Relaxed structures: AuInO2

In AuInO2, every Au atom was replaced by Cu, Ag or Hg. Each began in the structure of AuInO2, and the atoms and the lattice relaxed within its symmetry.

AgInO2 (P4mm), unstable to distortion according to a learned potential, relaxed in PBE+D3(BJ) (VASP):
{"group": "P4mm", "cell": {"a": 4.077, "c": 3.398}, "sites": [["Ag", "1b", 0.5, 0.5, 0.3438], ["In", "1a", 0, 0, 0.7726], ["O", "2c", 0, 0.5, 0.9418]]}

HgInO2 (P4mm), unstable to distortion according to a learned potential, relaxed in PBE+D3(BJ) (VASP):
{"group": "P4mm", "cell": {"a": 4.072, "c": 3.927}, "sites": [["Hg", "1b", 0.5, 0.5, 0.29], ["In", "1a", 0, 0, 0.7853], ["O", "2c", 0, 0.5, 0.9624]]}

HgInO2 (P4mm), held on the lattice of AuInO2, relaxed in PBE+D3(BJ) (VASP):
{"group": "P4mm", "cell": {"a": 3.98, "c": 3.552}, "sites": [["Hg", "1b", 0.5, 0.5, 0.3262], ["In", "1a", 0, 0, 0.7395], ["O", "2c", 0, 0.5, 0.9672]]}
